Relaxed structures: C3H4I2O2

Hydrostatic pressure was applied to C3H4I2O2. The atoms and the lattice relaxed at each pressure.

C3H4I2O2 (P21/c), relaxed in HSE06+D3 (VASP):
{"group": "P2_1/c", "cell": {"a": 12.777, "b": 6.647, "c": 8.968, "beta": 101.63}, "sites": [["C", "4e", 0.1928, 0.5917, 0.5956], ["C", "4e", 0.2864, 0.7326, 0.5996], ["C", "4e", 0.3803, 0.6299, 0.5546], ["H", "4e", 0.1636, 0.5277, 0.4834], ["H", "4e", 0.2616, 0.6463, 0.0167], ["H", "4e", 0.3115, 0.6974, 0.2108], ["H", "4e", 0.4679, 0.1013, 0.8926], ["I", "4e", 0.0605, 0.7492, 0.1504], ["I", "4e", 0.2368, 0.1607, 0.2436], ["O", "4e", 0.3699, 0.5179, 0.4431], ["O", "4e", 0.472, 0.6735, 0.6418]]}

C3H4I2O2 (P21/c), relaxed in rVV10 (our DFT code):
{"group": "P2_1/c", "cell": {"a": 12.716, "b": 6.532, "c": 8.678, "beta": 102.36}, "sites": [["C", "4e", 0.1873, 0.5918, 0.5919], ["C", "4e", 0.2816, 0.7376, 0.5994], ["C", "4e", 0.3778, 0.6339, 0.556], ["H", "4e", 0.1567, 0.5274, 0.4746], ["H", "4e", 0.2563, 0.6383, 0.0125], ["H", "4e", 0.3059, 0.6903, 0.2154], ["H", "4e", 0.4684, 0.1077, 0.8874], ["I", "4e", 0.0509, 0.7472, 0.1511], ["I", "4e", 0.2346, 0.174, 0.2459], ["O", "4e", 0.3684, 0.5167, 0.4409], ["O", "4e", 0.4711, 0.6824, 0.649]]}

C3H4I2O2 (P21/c), relaxed in r2SCAN+D3(BJ) (our DFT code):
{"group": "P2_1/c", "cell": {"a": 12.679, "b": 6.592, "c": 8.765, "beta": 102.07}, "sites": [["C", "4e", 0.1895, 0.5888, 0.5914], ["C", "4e", 0.2833, 0.733, 0.5986], ["C", "4e", 0.379, 0.631, 0.5549], ["H", "4e", 0.1598, 0.5255, 0.476], ["H", "4e", 0.2579, 0.6451, 0.0135], ["H", "4e", 0.3074, 0.6965, 0.2127], ["H", "4e", 0.4686, 0.1057, 0.891], ["I", "4e", 0.0548, 0.7469, 0.6496], ["I", "4e", 0.2364, 0.1703, 0.242], ["O", "4e", 0.3694, 0.5159, 0.4423], ["O", "4e", 0.4713, 0.6789, 0.6448]]}

C3H4I2O2 (P21/c), relaxed in r2SCAN+D3(BJ)-ATM (our DFT code):
{"group": "P2_1/c", "cell": {"a": 12.693, "b": 6.616, "c": 8.799, "beta": 102.08}, "sites": [["C", "4e", 0.1899, 0.5885, 0.5922], ["C", "4e", 0.2838, 0.7318, 0.5996], ["C", "4e", 0.3791, 0.6301, 0.5553], ["H", "4e", 0.1602, 0.5257, 0.4772], ["H", "4e", 0.2584, 0.6462, 0.0152], ["H", "4e", 0.3081, 0.6986, 0.2135], ["H", "4e", 0.4685, 0.1049, 0.8914], ["I", "4e", 0.0554, 0.7468, 0.65], ["I", "4e", 0.2363, 0.1699, 0.2422], ["O", "4e", 0.3692, 0.5159, 0.4428], ["O", "4e", 0.4715, 0.6775, 0.6446]]}

C3H4I2O2 (P21/c), at 0.5 GPa, relaxed in HSE06+D3 (VASP):
{"group": "P2_1/c", "cell": {"a": 12.656, "b": 6.505, "c": 8.732, "beta": 101.85}, "sites": [["C", "4e", 0.19, 0.5926, 0.5926], ["C", "4e", 0.2842, 0.7376, 0.5987], ["C", "4e", 0.3797, 0.6337, 0.555], ["H", "4e", 0.1608, 0.5287, 0.4766], ["H", "4e", 0.2596, 0.6387, 0.0133], ["H", "4e", 0.3085, 0.6906, 0.2131], ["H", "4e", 0.4672, 0.1066, 0.8906], ["I", "4e", 0.0563, 0.7477, 0.1491], ["I", "4e", 0.2352, 0.1663, 0.2428], ["O", "4e", 0.3699, 0.5164, 0.4421], ["O", "4e", 0.4722, 0.6813, 0.6441]]}

C3H4I2O2 (P21/c), at 0.5 GPa, relaxed in rVV10 (our DFT code):
{"group": "P2_1/c", "cell": {"a": 12.655, "b": 6.437, "c": 8.538, "beta": 102.44}, "sites": [["C", "4e", 0.1863, 0.5928, 0.5896], ["C", "4e", 0.2805, 0.7419, 0.598], ["C", "4e", 0.3778, 0.6378, 0.556], ["H", "4e", 0.1556, 0.528, 0.4702], ["H", "4e", 0.2552, 0.6327, 0.0091], ["H", "4e", 0.3042, 0.6839, 0.2156], ["H", "4e", 0.4679, 0.1144, 0.887], ["I", "4e", 0.0491, 0.746, 0.1502], ["I", "4e", 0.2348, 0.1766, 0.2453], ["O", "4e", 0.3691, 0.5153, 0.4412], ["O", "4e", 0.4714, 0.6913, 0.6492]]}

C3H4I2O2 (P21/c), at 0.5 GPa, relaxed in r2SCAN+D3(BJ) (our DFT code):
{"group": "P2_1/c", "cell": {"a": 12.607, "b": 6.476, "c": 8.584, "beta": 102.2}, "sites": [["C", "4e", 0.1883, 0.5899, 0.5893], ["C", "4e", 0.2822, 0.7377, 0.5981], ["C", "4e", 0.3791, 0.6349, 0.5556], ["H", "4e", 0.1585, 0.5266, 0.471], ["H", "4e", 0.2569, 0.6383, 0.0109], ["H", "4e", 0.3055, 0.6902, 0.2147], ["H", "4e", 0.4679, 0.1108, 0.889], ["I", "4e", 0.0527, 0.7486, 0.6491], ["I", "4e", 0.2362, 0.1743, 0.2417], ["O", "4e", 0.3701, 0.5154, 0.442], ["O", "4e", 0.4718, 0.6862, 0.647]]}

C3H4I2O2 (P21/c), at 0.5 GPa, relaxed in r2SCAN+D3(BJ)-ATM (our DFT code):
{"group": "P2_1/c", "cell": {"a": 12.618, "b": 6.493, "c": 8.61, "beta": 102.18}, "sites": [["C", "4e", 0.1885, 0.5898, 0.5899], ["C", "4e", 0.2825, 0.737, 0.5986], ["C", "4e", 0.3791, 0.6343, 0.5557], ["H", "4e", 0.1588, 0.5266, 0.472], ["H", "4e", 0.2571, 0.6392, 0.0119], ["H", "4e", 0.306, 0.6913, 0.2149], ["H", "4e", 0.468, 0.1103, 0.8895], ["I", "4e", 0.053, 0.7486, 0.6494], ["I", "4e", 0.236, 0.1738, 0.2419], ["O", "4e", 0.3699, 0.5152, 0.4424], ["O", "4e", 0.4718, 0.6854, 0.6466]]}

C3H4I2O2 (P21/c), at 1 GPa, relaxed in HSE06+D3 (VASP):
{"group": "P2_1/c", "cell": {"a": 12.579, "b": 6.413, "c": 8.568, "beta": 101.95}, "sites": [["C", "4e", 0.1889, 0.5937, 0.5919], ["C", "4e", 0.2834, 0.7414, 0.5996], ["C", "4e", 0.3799, 0.6367, 0.5567], ["H", "4e", 0.1597, 0.5297, 0.4733], ["H", "4e", 0.259, 0.633, 0.0124], ["H", "4e", 0.3071, 0.6856, 0.2162], ["H", "4e", 0.4664, 0.1114, 0.889], ["I", "4e", 0.054, 0.7465, 0.1495], ["I", "4e", 0.2349, 0.1692, 0.2441], ["O", "4e", 0.3703, 0.5151, 0.4432], ["O", "4e", 0.4728, 0.6878, 0.6464]]}

C3H4I2O2 (P21/c), at 1 GPa, relaxed in rVV10 (our DFT code):
{"group": "P2_1/c", "cell": {"a": 12.606, "b": 6.37, "c": 8.414, "beta": 102.47}, "sites": [["C", "4e", 0.1859, 0.5938, 0.5884], ["C", "4e", 0.2802, 0.7451, 0.5982], ["C", "4e", 0.3783, 0.6408, 0.5569], ["H", "4e", 0.1555, 0.529, 0.4668], ["H", "4e", 0.2551, 0.6279, 0.0081], ["H", "4e", 0.3033, 0.68, 0.2176], ["H", "4e", 0.4671, 0.1203, 0.887], ["I", "4e", 0.0479, 0.7451, 0.1494], ["I", "4e", 0.2348, 0.1786, 0.2455], ["O", "4e", 0.3699, 0.5136, 0.4427], ["O", "4e", 0.4722, 0.6988, 0.6496]]}

C3H4I2O2 (P21/c), at 1 GPa, relaxed in r2SCAN+D3(BJ) (our DFT code):
{"group": "P2_1/c", "cell": {"a": 12.55, "b": 6.398, "c": 8.435, "beta": 102.25}, "sites": [["C", "4e", 0.1875, 0.5908, 0.5879], ["C", "4e", 0.2816, 0.7411, 0.5983], ["C", "4e", 0.3794, 0.6378, 0.5568], ["H", "4e", 0.1579, 0.5275, 0.4671], ["H", "4e", 0.2565, 0.6333, 0.0095], ["H", "4e", 0.3042, 0.6858, 0.2169], ["H", "4e", 0.4673, 0.1154, 0.8875], ["I", "4e", 0.0509, 0.7496, 0.6485], ["I", "4e", 0.2359, 0.1769, 0.2419], ["O", "4e", 0.3708, 0.5143, 0.4428], ["O", "4e", 0.4723, 0.6925, 0.6489]]}

C3H4I2O2 (P21/c), at 1 GPa, relaxed in r2SCAN+D3(BJ)-ATM (our DFT code):
{"group": "P2_1/c", "cell": {"a": 12.559, "b": 6.412, "c": 8.458, "beta": 102.26}, "sites": [["C", "4e", 0.1878, 0.5908, 0.589], ["C", "4e", 0.282, 0.7404, 0.5995], ["C", "4e", 0.3795, 0.6373, 0.5572], ["H", "4e", 0.1583, 0.5275, 0.4686], ["H", "4e", 0.2569, 0.6338, 0.0113], ["H", "4e", 0.3049, 0.6871, 0.2179], ["H", "4e", 0.4672, 0.1158, 0.8886], ["I", "4e", 0.0513, 0.7498, 0.6489], ["I", "4e", 0.2357, 0.1763, 0.2429], ["O", "4e", 0.3706, 0.5136, 0.4438], ["O", "4e", 0.4725, 0.6926, 0.6481]]}

C3H4I2O2 (P21/c), at 1.5 GPa, relaxed in HSE06+D3 (VASP):
{"group": "P2_1/c", "cell": {"a": 12.514, "b": 6.345, "c": 8.418, "beta": 102.1}, "sites": [["C", "4e", 0.1878, 0.5941, 0.5906], ["C", "4e", 0.2826, 0.744, 0.6002], ["C", "4e", 0.38, 0.6389, 0.5579], ["H", "4e", 0.1587, 0.5303, 0.4694], ["H", "4e", 0.2584, 0.6287, 0.0115], ["H", "4e", 0.3059, 0.6823, 0.2189], ["H", "4e", 0.4657, 0.1165, 0.8882], ["I", "4e", 0.0518, 0.7463, 0.1486], ["I", "4e", 0.2342, 0.172, 0.2444], ["O", "4e", 0.3706, 0.5128, 0.4444], ["O", "4e", 0.4734, 0.6943, 0.6477]]}

C3H4I2O2 (P21/c), at 1.5 GPa, relaxed in rVV10 (our DFT code):
{"group": "P2_1/c", "cell": {"a": 12.565, "b": 6.32, "c": 8.3, "beta": 102.53}, "sites": [["C", "4e", 0.1857, 0.5944, 0.5878], ["C", "4e", 0.2802, 0.7472, 0.5993], ["C", "4e", 0.3789, 0.6428, 0.5587], ["H", "4e", 0.1556, 0.5298, 0.4643], ["H", "4e", 0.2554, 0.6245, 0.008], ["H", "4e", 0.3027, 0.6774, 0.2204], ["H", "4e", 0.4663, 0.1247, 0.8862], ["I", "4e", 0.047, 0.7445, 0.149], ["I", "4e", 0.2348, 0.1802, 0.2464], ["O", "4e", 0.3708, 0.5118, 0.4448], ["O", "4e", 0.473, 0.7044, 0.6511]]}

C3H4I2O2 (P21/c), at 1.5 GPa, relaxed in r2SCAN+D3(BJ) (our DFT code):
{"group": "P2_1/c", "cell": {"a": 12.496, "b": 6.338, "c": 8.314, "beta": 102.35}, "sites": [["C", "4e", 0.1869, 0.5916, 0.5874], ["C", "4e", 0.2813, 0.7436, 0.5996], ["C", "4e", 0.3799, 0.6401, 0.5587], ["H", "4e", 0.1577, 0.5284, 0.4645], ["H", "4e", 0.2565, 0.6291, 0.0096], ["H", "4e", 0.3035, 0.6828, 0.2201], ["H", "4e", 0.4664, 0.1208, 0.8869], ["I", "4e", 0.0495, 0.7494, 0.148], ["I", "4e", 0.2355, 0.1786, 0.2431], ["O", "4e", 0.3715, 0.5122, 0.4451], ["O", "4e", 0.4732, 0.6992, 0.6502]]}

C3H4I2O2 (P21/c), at 1.5 GPa, relaxed in r2SCAN+D3(BJ)-ATM (our DFT code):
{"group": "P2_1/c", "cell": {"a": 12.504, "b": 6.35, "c": 8.337, "beta": 102.32}, "sites": [["C", "4e", 0.187, 0.5917, 0.5876], ["C", "4e", 0.2813, 0.7433, 0.5994], ["C", "4e", 0.3798, 0.6399, 0.5582], ["H", "4e", 0.1577, 0.5283, 0.4652], ["H", "4e", 0.2564, 0.6297, 0.0097], ["H", "4e", 0.3036, 0.6832, 0.2195], ["H", "4e", 0.4666, 0.1205, 0.8876], ["I", "4e", 0.0497, 0.7494, 0.1481], ["I", "4e", 0.2354, 0.1781, 0.243], ["O", "4e", 0.3713, 0.5124, 0.4449], ["O", "4e", 0.4731, 0.6988, 0.6493]]}
